Crystal record: NiPdIn4 (P4/mmm)

This crystal was modelled from NiAgIn4 (P4/mmm) by replacing Ag by Pd.

Method
r2SCAN: meta-GGA DFT (our DFT code), gave the structure
PBEsol: plane-wave DFT (our DFT code), relaxed for itself

Computing times, on virtual CPUs of a shared AMD EPYC server
Method | k-points | One run
r2SCAN (our DFT code) | 9×9×6 | 64 s on 1 CPU
PBEsol (our DFT code) | 9×9×6 | 41 s on 1 CPU
rMS-RPBEl (VASP) | 9×9×6 | not given
LAK (VASP) | 9×9×6 | not given
HSE06 (our DFT code) | 7×7×5 | 72 s on 4 CPUs
One run is the wall time to compute the 6-atom cell from scratch, at fixed geometry with those k-points, plus any analysis of its bands, orbitals and charges, which differs between methods.

The properties listed below are for a state with no moment on Ni. The plasma energy is the unscreened one, from the bands' slopes on the Fermi surface, which was sampled on a fine grid of its own, and not on the k-mesh. It is not the plasmon's energy, which is shifted by transitions between bands. Among metals that have been measured, Drude fits to optical data mostly come within 10% of such values for simple and noble metals. They are up to about 40% lower for transition metals and their compounds, and lower still for strongly correlated ones. The mean over directions is a root mean square. The resistivity is only the part that phonons cause in a perfect, ordered crystal, by the Boltzmann equation with harmonic phonons and no thermal expansion. In tests, half of 74 compounds measured 1.1 to 2 times r2SCAN's value, or 1.2 to 2.1 times PBEsol's, in part from their defects. A quarter measured more, carbides often several times as much, and a few about a third less than was computed. The mean over directions is the inverse of the mean conductivity, and is near a polycrystal's value.

Structure
The crystal is tetragonal (P4/mmm). Its primitive cell in fractional coordinates:
a, b, c = 4.422, 4.422, 6.344 Å; α, β, γ = 90°, 90°, 90°
Ni 0 0 0
Pd 0.5 0.5 0.5
In 0 0.5 0.2397
In 0 0.5 0.7603
In 0.5 0 0.2397
In 0.5 0 0.7603

Stability
At 0 K, r2SCAN finds no imaginary vibration in a supercell of 108 atoms.

Properties
Formation energy (eV/atom): r2SCAN gives −0.329, PBEsol gives −0.278
Volume per atom (Å³): r2SCAN gives 20.67, PBEsol gives 20.31
Resistivity from phonons at 300 K (mean over directions), in μΩ cm: r2SCAN gives 6.26, PBEsol gives 5.93
Drude plasma energy (mean over directions), in eV: r2SCAN gives 7.36, PBEsol gives 7.31

It has no band gap in r2SCAN. It has none in HSE06 either. LAK in the program VASP disagrees on the volume per atom, giving 22.32 Å³.